Relaxed structures: AlBiTe

In AlBiTe, every Te atom was replaced by S or Se. Each began in the structure of AlBiTe, and the atoms and the lattice relaxed within its symmetry.

AlBiTe (Pnma), relaxed in r2SCAN (VASP):
{"group": "Pnma", "cell": {"a": 16.792, "b": 4.228, "c": 5.6}, "sites": [["Al", "4c", 0.1735, 0.25, 0.8813], ["Bi", "4c", 0.0371, 0.25, 0.1583], ["Te", "4c", 0.1814, 0.75, 0.5818]]}

AlBiTe (Pnma), relaxed in LAK (VASP):
{"group": "Pnma", "cell": {"a": 17.122, "b": 4.296, "c": 5.837}, "sites": [["Al", "4c", 0.1759, 0.25, 0.8859], ["Bi", "4c", 0.0385, 0.25, 0.1525], ["Te", "4c", 0.1835, 0.75, 0.5983]]}

AlBiS (Pnma), relaxed in PBEsol (VASP):
{"group": "Pnma", "cell": {"a": 16.074, "b": 3.619, "c": 5.28}, "sites": [["Al", "4c", 0.1832, 0.25, 0.9279], ["Bi", "4c", 0.0383, 0.25, 0.2033], ["S", "4c", 0.1927, 0.75, 0.6529]]}

AlBiSe (Pnma), relaxed in PBEsol (VASP):
{"group": "Pnma", "cell": {"a": 16.256, "b": 4.023, "c": 4.985}, "sites": [["Al", "4c", 0.177, 0.25, 0.8772], ["Bi", "4c", 0.0369, 0.25, 0.1867], ["Se", "4c", 0.1852, 0.75, 0.579]]}

AlBiSe (Pnma), relaxed in LAK (VASP):
{"group": "Pnma", "cell": {"a": 16.784, "b": 4.058, "c": 5.438}, "sites": [["Al", "4c", 0.1809, 0.25, 0.9022], ["Bi", "4c", 0.0384, 0.25, 0.1724], ["Se", "4c", 0.1928, 0.75, 0.6337]]}

AlBiSe (Pnma), held on the lattice of AlBiTe, relaxed in r2SCAN (VASP):
{"group": "Pnma", "cell": {"a": 16.797, "b": 4.228, "c": 5.602}, "sites": [["Al", "4c", 0.182, 0.25, 0.9196], ["Bi", "4c", 0.0364, 0.25, 0.1598], ["Se", "4c", 0.197, 0.75, 0.669]]}

AlBiSe (Pnma), held on the lattice of AlBiTe, relaxed in PBEsol (VASP) (doubtful: it relaxed to a cell whose proportions differ from the given one's by over 8%):
{"group": "Pnma", "cell": {"a": 16.693, "b": 4.262, "c": 5.151}, "sites": [["Al", "4c", 0.1793, 0.25, 0.8886], ["Bi", "4c", 0.0367, 0.25, 0.1719], ["Se", "4c", 0.1901, 0.75, 0.6136]]}
